Relaxed structures: GaAl2PAs2

The amount of Se in GaAl2PAs2 was varied, by putting it in place of one As atom in cells of 30 and 12 atoms. In each cell the atoms and the lattice relaxed.

Se substituting for As in GaAl2PAs2 (I-4m2), 10% Se, relaxed in PBE (VASP):
30
Lattice="4.0083 7.9998 0 8.0103 -3.9968 0 -6.0093 -2.0015 -8.5161" pbc="T T T"
Ga -2.011 2.004 -8.514
Ga 2.004 2 -8.5
Ga -1.992 5.993 -8.514
As -0.006 1.979 -7.056
As 4.013 2.022 -7.056
As -4.013 -2.012 -7.03
Se -0.001 -2 -7.042
As 4.012 -1.987 -7.03
Al 4.005 -3.998 -5.593
Al 4.007 0.028 -5.592
Al 0 3.973 -5.592
Al 0.001 0.035 -5.546
Al 4.006 3.966 -5.546
P -2.008 -0.01 -4.254
P 2.009 -0.007 -4.255
P 6.009 0.002 -4.263
P 1.998 4.008 -4.255
P 6.015 4.01 -4.254
Al 2.001 -1.998 -2.905
Al 6.015 -1.995 -2.932
Al 2.004 2 -2.927
Al 6.003 1.998 -2.932
Al 2.006 5.998 -2.905
As 4.018 -2.022 -1.472
As 8.01 -2.015 -1.473
As 4.007 2.019 -1.473
As 8 2.025 -1.472
As 4.008 6 -1.459
Ga 3.897 -0.003 -0.076
Ga 8.121 0.006 -0.076

Se substituting for As in GaAl2PAs2 (I-4m2), 10% Se, relaxed in LDA (CP2K):
30
Lattice="3.9317 7.8393 0 7.8652 -3.9205 0 -5.8985 -1.9594 -8.3638" pbc="T T T"
Ga -1.977 1.965 -8.36
Ga -1.956 5.875 -8.36
Ga 1.966 1.96 -8.346
As -3.935 -1.973 -6.917
Se 0 -1.96 -6.943
As 3.936 -1.947 -6.917
As -0.007 1.937 -6.942
As 3.94 1.983 -6.942
Al 3.933 -3.92 -5.504
Al 0 0.031 -5.455
Al 3.933 0.029 -5.5
Al -0.001 3.89 -5.5
Al 3.932 3.888 -5.455
P -1.972 -0.011 -4.18
P 1.972 -0.008 -4.179
P 5.899 -0.001 -4.188
P 1.961 3.928 -4.179
P 5.904 3.93 -4.18
Al 5.905 -1.958 -2.871
Al 1.966 1.96 -2.861
Al 5.892 1.957 -2.871
Al 1.965 -1.958 -2.842
Al 1.967 5.878 -2.842
As 3.946 -1.983 -1.435
As 7.863 -1.978 -1.435
As 3.934 1.977 -1.435
As 7.852 1.982 -1.435
As 3.932 5.879 -1.422
Ga 3.832 -0.005 -0.071
Ga 7.966 0.004 -0.071

Se substituting for As in GaAl2PAs2 (I-4m2), 25% Se, relaxed in PBE (VASP):
12
Lattice="4.0227 3.9743 0 4.0277 -3.9795 0 -2.0113 -1.9872 -8.5788" pbc="T T T"
Se 0.001 -1.988 -7.075
As 4.026 -1.991 -7.086
Al 4.024 -3.942 -5.568
Al 4.029 -0.04 -5.568
P 2.013 -0.001 -4.297
P 6.038 -0.004 -4.279
Al 2.027 -1.985 -2.948
Al 6.026 -1.997 -2.948
As 4.026 -1.991 -1.491
As 4.024 1.986 -1.515
Ga 4.122 0.007 -0.058
Ga 7.954 -0.015 -0.058

Se substituting for As in GaAl2PAs2 (I-4m2), 25% Se, relaxed in LDA (CP2K):
12
Lattice="3.9589 3.9081 0 3.9563 -3.9054 0 -1.9795 -1.954 -8.4008" pbc="T T T"
Se -0.001 -1.953 -6.953
As 3.957 -1.952 -6.954
Al 3.953 -3.864 -5.465
Al 3.961 -0.041 -5.465
P 1.979 0.001 -4.208
P 5.936 0.002 -4.193
Al 5.919 -1.955 -2.874
Al 1.995 -1.949 -2.874
As 3.958 1.955 -1.471
As 3.957 -1.952 -1.443
Ga 4.047 0.012 -0.051
Ga 7.826 -0.008 -0.051
